Relaxed structures: In5Al

One point defect at a time was put into In5Al: In vacancy (10-fold site); Al-on-In antisite (10-fold site). The perfect cell has 24 atoms. Its lattice was held, and the atoms relaxed.

In5Al (Fmmm), relaxed in r2SCAN:
{"group": "Fmmm", "cell": {"a": 10.134, "b": 10.134, "c": 11.99}, "sites": [["Al", "8f", 0.25, 0.25, 0.25], ["In", "8e", 0.25, 0.25, 0], ["In", "16m", 0, 0.1519, 0.1384], ["In", "16n", 0.1522, 0, 0.3614]]}

In5Al (Fmmm), relaxed in PBEsol:
{"group": "Fmmm", "cell": {"a": 10.033, "b": 10.033, "c": 11.968}, "sites": [["Al", "8f", 0.25, 0.25, 0.25], ["In", "8e", 0.25, 0.25, 0], ["In", "16m", 0, 0.1519, 0.1378], ["In", "16n", 0.152, 0, 0.3623]]}

In5Al (Fmmm), relaxed in r2SCAN+rVV10:
{"group": "Fmmm", "cell": {"a": 10.039, "b": 10.039, "c": 11.967}, "sites": [["Al", "8f", 0.25, 0.25, 0.25], ["In", "8e", 0.25, 0.25, 0], ["In", "16m", 0, 0.1517, 0.1378], ["In", "16n", 0.1521, 0, 0.3623]]}

A neutral In vacancy (10-fold site) in In5Al (Fmmm), 24-atom cell, relaxed in r2SCAN:
{"group": "C2/m", "cell": {"a": 10.134, "b": 11.99, "c": 10.134, "beta": 90.0}, "sites": [["Al", "4g", 0, 0.2581, 0], ["Al", "4h", 0, 0.2452, 0.5], ["In", "2b", 0, 0.5, 0], ["In", "2c", 0, 0, 0.5], ["In", "2d", 0, 0.5, 0.5], ["In", "8j", 0.0925, 0.1333, 0.7668], ["In", "8j", 0.1028, 0.3616, 0.2532], ["In", "8j", 0.232, 0.1307, 0.0885], ["In", "8j", 0.2482, 0.3584, 0.6048]]}

A neutral In vacancy (10-fold site) in In5Al (Fmmm), 24-atom cell, relaxed in PBEsol:
{"group": "C2/m", "cell": {"a": 10.033, "b": 11.968, "c": 10.033, "beta": 90.0}, "sites": [["Al", "4g", 0, 0.2586, 0], ["Al", "4h", 0, 0.2452, 0.5], ["In", "2b", 0, 0.5, 0], ["In", "2c", 0, 0, 0.5], ["In", "2d", 0, 0.5, 0.5], ["In", "8j", 0.0907, 0.1325, 0.7668], ["In", "8j", 0.1039, 0.362, 0.253], ["In", "8j", 0.2323, 0.13, 0.0868], ["In", "8j", 0.2479, 0.3589, 0.6055]]}

A neutral In vacancy (10-fold site) in In5Al (Fmmm), 24-atom cell, relaxed in r2SCAN+rVV10:
{"group": "C2/m", "cell": {"a": 10.039, "b": 11.967, "c": 10.039, "beta": 90.0}, "sites": [["Al", "4g", 0, 0.2583, 0], ["Al", "4h", 0, 0.2448, 0.5], ["In", "2b", 0, 0.5, 0], ["In", "2c", 0, 0, 0.5], ["In", "2d", 0, 0.5, 0.5], ["In", "8j", 0.0921, 0.1324, 0.7669], ["In", "8j", 0.103, 0.3621, 0.2532], ["In", "8j", 0.2319, 0.13, 0.0879], ["In", "8j", 0.248, 0.3589, 0.6055]]}

A neutral Al-on-In antisite (10-fold site) in In5Al (Fmmm), 24-atom cell, relaxed in r2SCAN:
{"group": "C2/m", "cell": {"a": 10.134, "b": 11.99, "c": 10.134, "beta": 90.0}, "sites": [["Al", "2a", 0, 0, 0], ["Al", "4g", 0, 0.247, 0], ["Al", "4h", 0, 0.2452, 0.5], ["In", "2b", 0, 0.5, 0], ["In", "2c", 0, 0, 0.5], ["In", "2d", 0, 0.5, 0.5], ["In", "8j", 0.0959, 0.1325, 0.7598], ["In", "8j", 0.0985, 0.3587, 0.2497], ["In", "8j", 0.2427, 0.1329, 0.0911], ["In", "8j", 0.2477, 0.3593, 0.6036]]}

A neutral Al-on-In antisite (10-fold site) in In5Al (Fmmm), 24-atom cell, relaxed in PBEsol:
{"group": "C2/m", "cell": {"a": 10.033, "b": 11.968, "c": 10.033, "beta": 90.0}, "sites": [["Al", "2a", 0, 0, 0], ["Al", "4g", 0, 0.2481, 0], ["Al", "4h", 0, 0.2455, 0.5], ["In", "2b", 0, 0.5, 0], ["In", "2c", 0, 0, 0.5], ["In", "2d", 0, 0.5, 0.5], ["In", "8j", 0.0954, 0.1324, 0.7588], ["In", "8j", 0.0991, 0.36, 0.2501], ["In", "8j", 0.2433, 0.133, 0.0913], ["In", "8j", 0.2477, 0.3601, 0.6034]]}

A neutral Al-on-In antisite (10-fold site) in In5Al (Fmmm), 24-atom cell, relaxed in r2SCAN+rVV10:
{"group": "C2/m", "cell": {"a": 10.039, "b": 11.967, "c": 10.039, "beta": 90.0}, "sites": [["Al", "2a", 0, 0, 0], ["Al", "4g", 0, 0.2479, 0], ["Al", "4h", 0, 0.2455, 0.5], ["In", "2b", 0, 0.5, 0], ["In", "2c", 0, 0, 0.5], ["In", "2d", 0, 0.5, 0.5], ["In", "8j", 0.0956, 0.1322, 0.7592], ["In", "8j", 0.0989, 0.3597, 0.2499], ["In", "8j", 0.243, 0.1327, 0.0913], ["In", "8j", 0.2478, 0.36, 0.6039]]}
